Relaxed structures: YbNiSb

In YbNiSb, one Ni atom in 8 was replaced by Al, Co or Cu. All runs used one cell of 24 atoms, in which the atoms and the lattice relaxed.

YbNiSb (F-43m), spin-polarized, relaxed in PBEsol (our DFT code):
{"group": "F-43m", "cell": {"a": 6.261}, "sites": [["Ni", "4d", 0.25, 0.25, 0.75], ["Sb", "4b", 0, 0, 0.5], ["Yb", "4a", 0, 0, 0]]}

YbNiSb (F-43m), spin-polarized, relaxed in r2SCAN (VASP) (doubtful):
{"group": "F-43m", "cell": {"a": 6.319}, "sites": [["Ni", "4d", 0.25, 0.25, 0.75], ["Sb", "4b", 0, 0, 0.5], ["Yb", "4a", 0, 0, 0]]}

Al substituting for Ni in YbNiSb (F-43m), 1 in 8, spin-polarized, relaxed in PBEsol (our DFT code):
{"group": "F-43m", "cell": {"a": 12.609}, "sites": [["Al", "4d", 0.25, 0.25, 0.75], ["Ni", "4c", 0.25, 0.25, 0.25], ["Ni", "24f", 0, 0, 0.2492], ["Sb", "16e", 0.1211, 0.1211, 0.8789], ["Sb", "16e", 0.1262, 0.1262, 0.3738], ["Yb", "16e", 0.1192, 0.1192, 0.6192], ["Yb", "16e", 0.1265, 0.1265, 0.1265]]}

Al substituting for Ni in YbNiSb (F-43m), 1 in 8, spin-polarized, relaxed in r2SCAN (VASP) (doubtful):
{"group": "F-43m", "cell": {"a": 12.726}, "sites": [["Al", "4d", 0.25, 0.25, 0.75], ["Ni", "4c", 0.25, 0.25, 0.25], ["Ni", "24f", 0, 0, 0.25], ["Sb", "16e", 0.1231, 0.1231, 0.8769], ["Sb", "16e", 0.1275, 0.1275, 0.3725], ["Yb", "16e", 0.1169, 0.1169, 0.6169], ["Yb", "16e", 0.1251, 0.1251, 0.1251]]}

Co substituting for Ni in YbNiSb (F-43m), 1 in 8, spin-polarized, relaxed in PBEsol (our DFT code):
{"group": "F-43m", "cell": {"a": 12.52}, "sites": [["Co", "4d", 0.25, 0.25, 0.75], ["Ni", "4c", 0.25, 0.25, 0.25], ["Ni", "24f", 0, 0, 0.2506], ["Sb", "16e", 0.1257, 0.1257, 0.3743], ["Sb", "16e", 0.1262, 0.1262, 0.8738], ["Yb", "16e", 0.1242, 0.1242, 0.1242], ["Yb", "16e", 0.1243, 0.1243, 0.6243]]}

Co substituting for Ni in YbNiSb (F-43m), 1 in 8, spin-polarized, relaxed in r2SCAN (VASP) (doubtful):
{"group": "F-43m", "cell": {"a": 12.657}, "sites": [["Co", "4d", 0.25, 0.25, 0.75], ["Ni", "4c", 0.25, 0.25, 0.25], ["Ni", "24f", 0, 0, 0.2513], ["Sb", "16e", 0.1245, 0.1245, 0.8755], ["Sb", "16e", 0.1254, 0.1254, 0.3746], ["Yb", "16e", 0.1237, 0.1237, 0.6237], ["Yb", "16e", 0.1247, 0.1247, 0.1247]]}

Cu substituting for Ni in YbNiSb (F-43m), 1 in 8, spin-polarized, relaxed in PBEsol (our DFT code):
{"group": "F-43m", "cell": {"a": 12.546}, "sites": [["Cu", "4d", 0.25, 0.25, 0.75], ["Ni", "4c", 0.25, 0.25, 0.25], ["Ni", "24f", 0, 0, 0.2501], ["Sb", "16e", 0.1231, 0.1231, 0.8769], ["Sb", "16e", 0.1248, 0.1248, 0.3752], ["Yb", "16e", 0.1241, 0.1241, 0.6241], ["Yb", "16e", 0.1256, 0.1256, 0.1256]]}

Cu substituting for Ni in YbNiSb (F-43m), 1 in 8, spin-polarized, relaxed in r2SCAN (VASP) (doubtful):
{"group": "F-43m", "cell": {"a": 12.661}, "sites": [["Cu", "4d", 0.25, 0.25, 0.75], ["Ni", "4c", 0.25, 0.25, 0.25], ["Ni", "24f", 0, 0, 0.25], ["Sb", "16e", 0.1228, 0.1228, 0.8772], ["Sb", "16e", 0.1243, 0.1243, 0.3757], ["Yb", "16e", 0.1249, 0.1249, 0.6249], ["Yb", "16e", 0.126, 0.126, 0.126]]}
